Relaxed structures: Mg2BeS3

In Mg2BeS3, every S atom was replaced by O, Se or Te. Each began in the structure of Mg2BeS3, and the atoms and the lattice relaxed within its symmetry.

Mg2BeS3 (Cc), relaxed in HSE06 (our DFT code):
{"group": "Cc", "cell": {"a": 6.57, "b": 11.547, "c": 6.497, "beta": 108.04}, "sites": [["Be", "4a", 0.4959, 0.0773, 0.4945], ["Mg", "4a", 0.4977, 0.4153, 0.5], ["Mg", "4a", 0.4994, 0.2419, 0.9993], ["S", "4a", 0.1051, 0.434, 0.3462], ["S", "4a", 0.1141, 0.2694, 0.8913], ["S", "4a", 0.1564, 0.0854, 0.3921]]}

Mg2BeS3 (Cc), relaxed in PBEsol+D3(BJ) (VASP):
{"group": "Cc", "cell": {"a": 6.481, "b": 11.448, "c": 6.389, "beta": 107.61}, "sites": [["Be", "4a", 0.4961, 0.0771, 0.4949], ["Mg", "4a", 0.4966, 0.4152, 0.4999], ["Mg", "4a", 0.4996, 0.241, 0.9981], ["S", "4a", 0.105, 0.4351, 0.3446], ["S", "4a", 0.1142, 0.2698, 0.8923], ["S", "4a", 0.1571, 0.0857, 0.3938]]}

Mg2BeS3 (Cc), relaxed in r2SCAN+D3(BJ)-ATM (our DFT code):
{"group": "Cc", "cell": {"a": 6.55, "b": 11.516, "c": 6.477, "beta": 108.01}, "sites": [["Be", "4a", 0.496, 0.0774, 0.4947], ["Mg", "4a", 0.4975, 0.4152, 0.5], ["Mg", "4a", 0.4995, 0.2421, 0.9991], ["S", "4a", 0.1055, 0.4337, 0.3468], ["S", "4a", 0.1144, 0.269, 0.891], ["S", "4a", 0.1557, 0.0853, 0.392]]}

Mg2BeS3 (Cc), relaxed in r2SCAN-L (VASP):
{"group": "Cc", "cell": {"a": 6.549, "b": 11.5, "c": 6.475, "beta": 108.18}, "sites": [["Be", "4a", 0.4962, 0.0774, 0.4955], ["Mg", "4a", 0.4977, 0.4152, 0.499], ["Mg", "4a", 0.4991, 0.2427, 0.9988], ["S", "4a", 0.106, 0.4331, 0.3484], ["S", "4a", 0.1144, 0.2688, 0.8906], ["S", "4a", 0.1551, 0.0852, 0.3912]]}

Mg2BeS3 (Cc), relaxed in HSEsol+SOC (our DFT code):
{"group": "Cc", "cell": {"a": 6.532, "b": 11.496, "c": 6.452, "beta": 107.92}, "sites": [["Be", "4a", 0.496, 0.0772, 0.4947], ["Mg", "4a", 0.4974, 0.4153, 0.4999], ["Mg", "4a", 0.4994, 0.2417, 0.9989], ["S", "4a", 0.105, 0.4343, 0.3457], ["S", "4a", 0.1141, 0.2696, 0.8916], ["S", "4a", 0.1566, 0.0854, 0.3926]]}

Mg2BeO3 (Cc), relaxed in PBEsol (our DFT code):
{"group": "Cc", "cell": {"a": 5.236, "b": 9.263, "c": 5.179, "beta": 107.26}, "sites": [["Be", "4a", 0.4945, 0.0795, 0.4919], ["Mg", "4a", 0.4984, 0.2385, 0.9996], ["Mg", "4a", 0.4985, 0.4173, 0.5015], ["O", "4a", 0.103, 0.4384, 0.3405], ["O", "4a", 0.1127, 0.2703, 0.8948], ["O", "4a", 0.1615, 0.0876, 0.3953]]}

Mg2BeO3 (Cc), relaxed in r2SCAN (our DFT code):
{"group": "Cc", "cell": {"a": 5.229, "b": 9.238, "c": 5.179, "beta": 107.41}, "sites": [["Be", "4a", 0.4943, 0.0795, 0.4916], ["Mg", "4a", 0.4985, 0.2391, 0.9998], ["Mg", "4a", 0.4988, 0.4171, 0.5015], ["O", "4a", 0.1034, 0.4377, 0.3419], ["O", "4a", 0.1129, 0.2701, 0.8941], ["O", "4a", 0.1607, 0.0873, 0.3946]]}

Mg2BeO3 (Cc), relaxed in r2SCAN+D3(BJ)-ATM (our DFT code):
{"group": "Cc", "cell": {"a": 5.213, "b": 9.219, "c": 5.161, "beta": 107.31}, "sites": [["Be", "4a", 0.4944, 0.0795, 0.4918], ["Mg", "4a", 0.4985, 0.2389, 0.9997], ["Mg", "4a", 0.4986, 0.4172, 0.5015], ["O", "4a", 0.1034, 0.4378, 0.3416], ["O", "4a", 0.1129, 0.27, 0.8942], ["O", "4a", 0.1607, 0.0873, 0.3948]]}

Mg2BeO3 (Cc), relaxed in HSEsol+SOC (our DFT code):
{"group": "Cc", "cell": {"a": 5.192, "b": 9.19, "c": 5.138, "beta": 107.22}, "sites": [["Be", "4a", 0.4944, 0.0795, 0.4918], ["Mg", "4a", 0.4984, 0.2385, 0.9996], ["Mg", "4a", 0.4987, 0.4173, 0.5016], ["O", "4a", 0.1034, 0.4382, 0.341], ["O", "4a", 0.1128, 0.27, 0.8944], ["O", "4a", 0.1609, 0.0876, 0.3951]]}

Mg2BeSe3 (Cc), relaxed in PBEsol (our DFT code):
{"group": "Cc", "cell": {"a": 6.903, "b": 12.142, "c": 6.818, "beta": 108.0}, "sites": [["Be", "4a", 0.4962, 0.0768, 0.495], ["Mg", "4a", 0.4971, 0.4148, 0.4999], ["Mg", "4a", 0.4997, 0.2421, 0.9989], ["Se", "4a", 0.1053, 0.4338, 0.346], ["Se", "4a", 0.1143, 0.2696, 0.8913], ["Se", "4a", 0.156, 0.0851, 0.3925]]}

Mg2BeSe3 (Cc), relaxed in r2SCAN (our DFT code):
{"group": "Cc", "cell": {"a": 6.933, "b": 12.163, "c": 6.865, "beta": 108.23}, "sites": [["Be", "4a", 0.4962, 0.0773, 0.4949], ["Mg", "4a", 0.4977, 0.415, 0.5001], ["Mg", "4a", 0.4996, 0.2429, 0.9994], ["Se", "4a", 0.1062, 0.4326, 0.3481], ["Se", "4a", 0.1147, 0.2685, 0.89], ["Se", "4a", 0.1543, 0.0849, 0.391]]}

Mg2BeSe3 (Cc), relaxed in r2SCAN+D3(BJ)-ATM (our DFT code):
{"group": "Cc", "cell": {"a": 6.902, "b": 12.117, "c": 6.831, "beta": 108.17}, "sites": [["Be", "4a", 0.4963, 0.0772, 0.495], ["Mg", "4a", 0.4975, 0.4149, 0.5], ["Mg", "4a", 0.4996, 0.2428, 0.9992], ["Se", "4a", 0.1062, 0.4327, 0.3479], ["Se", "4a", 0.1148, 0.2685, 0.8901], ["Se", "4a", 0.1542, 0.0849, 0.3912]]}

Mg2BeSe3 (Cc), relaxed in HSEsol+SOC (our DFT code):
{"group": "Cc", "cell": {"a": 6.883, "b": 12.097, "c": 6.803, "beta": 108.07}, "sites": [["Be", "4a", 0.4963, 0.077, 0.4951], ["Mg", "4a", 0.4973, 0.4149, 0.4999], ["Mg", "4a", 0.4996, 0.2424, 0.999], ["Se", "4a", 0.1056, 0.4333, 0.3468], ["Se", "4a", 0.1144, 0.2692, 0.8908], ["Se", "4a", 0.1554, 0.085, 0.3919]]}

Mg2BeTe3 (Cc), relaxed in PBEsol (our DFT code):
{"group": "Cc", "cell": {"a": 7.511, "b": 13.187, "c": 7.421, "beta": 108.19}, "sites": [["Be", "4a", 0.4968, 0.0762, 0.4959], ["Mg", "4a", 0.4967, 0.414, 0.4996], ["Mg", "4a", 0.5, 0.2433, 0.9987], ["Te", "4a", 0.1057, 0.4325, 0.3473], ["Te", "4a", 0.1146, 0.2696, 0.8903], ["Te", "4a", 0.1549, 0.0842, 0.3916]]}

Mg2BeTe3 (Cc), relaxed in r2SCAN (our DFT code):
{"group": "Cc", "cell": {"a": 7.563, "b": 13.246, "c": 7.49, "beta": 108.4}, "sites": [["Be", "4a", 0.4968, 0.0768, 0.4958], ["Mg", "4a", 0.4973, 0.4144, 0.4998], ["Mg", "4a", 0.4998, 0.2439, 0.9993], ["Te", "4a", 0.1067, 0.4313, 0.3495], ["Te", "4a", 0.115, 0.2682, 0.889], ["Te", "4a", 0.153, 0.0842, 0.3901]]}

Mg2BeTe3 (Cc), relaxed in PBEsol+D3(BJ) (VASP):
{"group": "Cc", "cell": {"a": 7.417, "b": 13.053, "c": 7.321, "beta": 108.02}, "sites": [["Be", "4a", 0.4969, 0.0761, 0.496], ["Mg", "4a", 0.0003, 0.2569, 0.4981], ["Mg", "4a", 0.496, 0.4136, 0.4996], ["Te", "4a", 0.106, 0.4325, 0.3471], ["Te", "4a", 0.115, 0.2697, 0.8904], ["Te", "4a", 0.1544, 0.084, 0.3922]]}

Mg2BeTe3 (Cc), relaxed in r2SCAN+D3(BJ)-ATM (our DFT code):
{"group": "Cc", "cell": {"a": 7.525, "b": 13.188, "c": 7.449, "beta": 108.34}, "sites": [["Be", "4a", 0.4968, 0.0768, 0.4959], ["Mg", "4a", 0.4971, 0.4143, 0.4998], ["Mg", "4a", 0.4999, 0.2438, 0.9991], ["Te", "4a", 0.1068, 0.4314, 0.3493], ["Te", "4a", 0.1151, 0.2683, 0.8891], ["Te", "4a", 0.1529, 0.0842, 0.3903]]}

Mg2BeTe3 (Cc), relaxed in r2SCAN-L (VASP):
{"group": "Cc", "cell": {"a": 7.539, "b": 13.184, "c": 7.463, "beta": 108.5}, "sites": [["Be", "4a", 0.4972, 0.0768, 0.4964], ["Mg", "4a", 0.4965, 0.4133, 0.4996], ["Mg", "4a", 0.4997, 0.2442, 0.9986], ["Te", "4a", 0.1074, 0.4308, 0.3504], ["Te", "4a", 0.1156, 0.2683, 0.8884], ["Te", "4a", 0.1523, 0.0836, 0.3902]]}

Mg2BeTe3 (Cc), relaxed in HSEsol+SOC (our DFT code):
{"group": "Cc", "cell": {"a": 7.494, "b": 13.146, "c": 7.408, "beta": 108.26}, "sites": [["Be", "4a", 0.4968, 0.0764, 0.496], ["Mg", "4a", 0.4968, 0.4142, 0.4996], ["Mg", "4a", 0.4999, 0.2435, 0.9989], ["Te", "4a", 0.106, 0.432, 0.3481], ["Te", "4a", 0.1148, 0.2692, 0.8899], ["Te", "4a", 0.1543, 0.0842, 0.3911]]}

Mg2BeSe3 (Cc), held on the lattice of Mg2BeS3, relaxed in HSE06 (our DFT code):
{"group": "Cc", "cell": {"a": 6.57, "b": 11.547, "c": 6.497, "beta": 108.04}, "sites": [["Be", "4a", 0.4962, 0.077, 0.494], ["Mg", "4a", 0.0014, 0.2603, 0.4982], ["Mg", "4a", 0.4948, 0.4147, 0.5015], ["Se", "4a", 0.106, 0.4351, 0.3428], ["Se", "4a", 0.1158, 0.2687, 0.8921], ["Se", "4a", 0.1546, 0.0856, 0.3949]]}

Mg2BeSe3 (Cc), held on the lattice of Mg2BeS3, relaxed in PBEsol (our DFT code):
{"group": "Cc", "cell": {"a": 6.549, "b": 11.537, "c": 6.464, "beta": 107.83}, "sites": [["Be", "4a", 0.496, 0.0776, 0.4926], ["Mg", "4a", 0.0011, 0.2623, 0.4969], ["Mg", "4a", 0.4944, 0.4151, 0.5034], ["Se", "4a", 0.1064, 0.4368, 0.3404], ["Se", "4a", 0.1155, 0.2681, 0.8924], ["Se", "4a", 0.1552, 0.0865, 0.3978]]}

Mg2BeSe3 (Cc), held on the lattice of Mg2BeS3, relaxed in r2SCAN (our DFT code):
{"group": "Cc", "cell": {"a": 6.578, "b": 11.556, "c": 6.509, "beta": 108.08}, "sites": [["Be", "4a", 0.4962, 0.0772, 0.4943], ["Mg", "4a", 0.0015, 0.2596, 0.4985], ["Mg", "4a", 0.4949, 0.4147, 0.5011], ["Se", "4a", 0.1062, 0.4344, 0.344], ["Se", "4a", 0.1161, 0.2683, 0.8917], ["Se", "4a", 0.1537, 0.0854, 0.3939]]}

Mg2BeSe3 (Cc), held on the lattice of Mg2BeS3, relaxed in r2SCAN+D3(BJ)-ATM (our DFT code):
{"group": "Cc", "cell": {"a": 6.55, "b": 11.516, "c": 6.477, "beta": 108.01}, "sites": [["Be", "4a", 0.4962, 0.0772, 0.4941], ["Mg", "4a", 0.0013, 0.2599, 0.498], ["Mg", "4a", 0.4948, 0.4146, 0.5015], ["Se", "4a", 0.1064, 0.4346, 0.3436], ["Se", "4a", 0.116, 0.2682, 0.8916], ["Se", "4a", 0.1538, 0.0855, 0.3946]]}

Mg2BeSe3 (Cc), held on the lattice of Mg2BeS3, relaxed in HSEsol+SOC (our DFT code):
{"group": "Cc", "cell": {"a": 6.532, "b": 11.496, "c": 6.452, "beta": 107.92}, "sites": [["Be", "4a", 0.4961, 0.0772, 0.4935], ["Mg", "4a", 0.0013, 0.261, 0.4977], ["Mg", "4a", 0.4946, 0.4148, 0.502], ["Se", "4a", 0.1062, 0.4357, 0.342], ["Se", "4a", 0.1158, 0.2684, 0.8923], ["Se", "4a", 0.1547, 0.0859, 0.396]]}
